Relaxed structures: ZrNb2N

Films of ZrNb2N were cut with (100) or (101) faces. Each has the bulk's composition, and bare surfaces. Indices refer to the conventional cell of the ordered crystal (P4/nmm). The in-plane lattice was held at the bulk's, and all atoms relaxed.

The (100) surface of ZrNb2N (P4/nmm), 9.8 Å film, relaxed in r2SCAN:
24
Lattice="3.3133 0 0 0 11.2078 0 0 0 21.1918" pbc="T T F"
Nb 1.657 8.111 6.45
Nb 1.657 4.812 6.598
Zr 1.657 0.974 6.663
N 1.657 10.052 6.666
Nb 0 3.21 7.999
Nb 0 6.448 8.046
N 0 0.985 8.109
Zr 0 9.965 8.222
Zr 1.657 1.137 9.722
Nb 1.657 4.757 9.679
Nb 1.657 7.942 9.758
N 1.657 10.098 9.828
N 0 1.11 11.363
Nb 0 3.266 11.434
Nb 0 6.451 11.513
Zr 0 10.07 11.47
Zr 1.657 1.243 12.969
Nb 1.657 4.76 13.146
N 1.657 10.223 13.083
Nb 1.657 7.998 13.193
N 0 1.156 14.526
Zr 0 10.233 14.528
Nb 0 6.396 14.593
Nb 0 3.096 14.742

The (100) surface of ZrNb2N (P4/nmm), 9.8 Å film, relaxed in PBEsol:
24
Lattice="3.2765 0 0 0 11.171 0 0 0 21.1918" pbc="T T F"
Nb 1.638 8.072 6.501
Nb 1.638 4.806 6.633
Zr 1.638 0.968 6.689
N 1.638 10.015 6.684
Nb 0 3.198 8.041
N 0 1.003 8.125
Nb 0 6.423 8.079
Zr 0 9.957 8.231
Zr 1.638 1.109 9.731
Nb 1.638 4.752 9.691
Nb 1.638 7.927 9.767
N 1.638 10.053 9.834
N 0 1.118 11.358
Nb 0 3.244 11.425
Nb 0 6.419 11.501
Zr 0 10.062 11.461
Zr 1.638 1.214 12.961
Nb 1.638 4.748 13.113
N 1.638 10.168 13.067
Nb 1.638 7.974 13.151
N 0 1.156 14.508
Zr 0 10.203 14.503
Nb 0 6.365 14.559
Nb 0 3.099 14.691

The (101) surface of ZrNb2N (P4/nmm), 9.4 Å film, relaxed in r2SCAN:
24
Lattice="11.6873 0 0 0 3.3133 0 0 0 21.4801" pbc="T T F"
Nb 4.282 0 6.701
Zr 9.759 1.657 6.675
Nb 7.254 0 7.349
N 0.094 1.657 7.297
Nb 2.12 1.657 7.538
N 9.295 0 8.074
Nb 5.282 1.657 8.543
Zr 11.432 0 8.753
Nb 3.153 0 9.628
Zr 8.748 1.657 9.606
N 10.893 1.657 10.291
Nb 6.245 0 10.553
Nb 1.276 1.657 10.927
N 8.315 0 11.189
Zr 10.46 0 11.874
Nb 4.367 1.657 11.852
Zr 7.776 1.657 12.727
Nb 2.238 0 12.937
N 9.913 1.657 13.406
Nb 5.4 0 13.942
Nb 0.267 1.657 14.132
N 7.427 0 14.184
Zr 9.449 0 14.805
Nb 3.239 1.657 14.779

The (101) surface of ZrNb2N (P4/nmm), 9.4 Å film, relaxed in PBEsol:
24
Lattice="11.6417 0 0 0 3.2765 0 0 0 21.4801" pbc="T T F"
Zr 9.721 1.638 6.701
Nb 4.255 0 6.759
N 0.091 1.638 7.303
Nb 7.213 0 7.398
Nb 2.099 1.638 7.592
N 9.235 0 8.076
Nb 5.252 1.638 8.581
Zr 11.36 0 8.756
Nb 3.154 0 9.649
Zr 8.731 1.638 9.617
N 10.853 1.638 10.295
Nb 6.239 0 10.569
Nb 1.252 1.638 10.911
N 8.28 0 11.185
Nb 4.337 1.638 11.831
Zr 10.402 0 11.863
Zr 7.773 1.638 12.724
Nb 2.239 0 12.9
N 9.898 1.638 13.404
Nb 5.392 0 13.888
Nb 0.279 1.638 14.083
N 7.401 0 14.177
Nb 3.236 1.638 14.721
Zr 9.412 0 14.779
